Relaxed structures: Li2Fe2PAs

One point defect at a time was put into Li2Fe2PAs: Li-on-P antisite; Fe interstitial. The perfect cell has 24 atoms. Its lattice was held, and the atoms relaxed.

A neutral Li-on-P antisite in Li2Fe2PAs (P4mm), 24-atom cell, spin-polarized, relaxed in PBEsol (VASP):
{"group": "I4mm", "cell": {"a": 7.387, "c": 11.889}, "sites": [["As", "8c", 0.2472, 0.2472, 0.6187], ["Fe", "8d", 0, 0.2359, 0.9954], ["Fe", "8d", 0, 0.2548, 0.4994], ["Li", "2a", 0, 0, 0.1761], ["Li", "2a", 0, 0, 0.6405], ["Li", "2a", 0, 0, 0.8423], ["Li", "4b", 0, 0.5, 0.176], ["Li", "8c", 0.2328, 0.2328, 0.3337], ["P", "2a", 0, 0, 0.4043], ["P", "4b", 0, 0.5, 0.3979]]}

A neutral Fe interstitial in Li2Fe2PAs (P4mm), 24-atom cell, spin-polarized, relaxed in PBEsol (VASP):
25
Lattice="0 5.2233 -5.2233 0 -5.2233 -5.2233 -5.9446 -5.2233 0" pbc="T T T"
Fe -3.106 -3.799 -9.022
Li -1.068 -2.535 -7.758
As -4.516 -2.479 -7.703
P -1.777 0.081 -7.712
Li -5.024 -5.286 -7.55
Fe -3.06 -6.406 -6.406
Fe -3.03 -3.788 -6.419
Fe -3.024 -1.2 -6.424
Li -1.089 -5.382 -5.382
Li -5.024 -7.55 -5.286
As -4.402 -5.051 -5.051
Li -5.139 -2.511 -5.123
P -1.777 -2.489 -5.143
As -4.447 0.099 -5.124
Li -1.073 0.136 -5.087
P -1.888 2.701 -5.102
Fe -3.03 -6.419 -3.788
Fe -2.86 -3.806 -3.806
Li -0.213 -3.843 -3.843
Fe -2.99 -1.211 -3.833
As -4.369 -2.552 -2.552
Li -5.139 -5.123 -2.511
P -1.888 0.121 -2.522
Fe -1.326 -2.307 -2.307
Fe -2.99 -3.833 -1.211
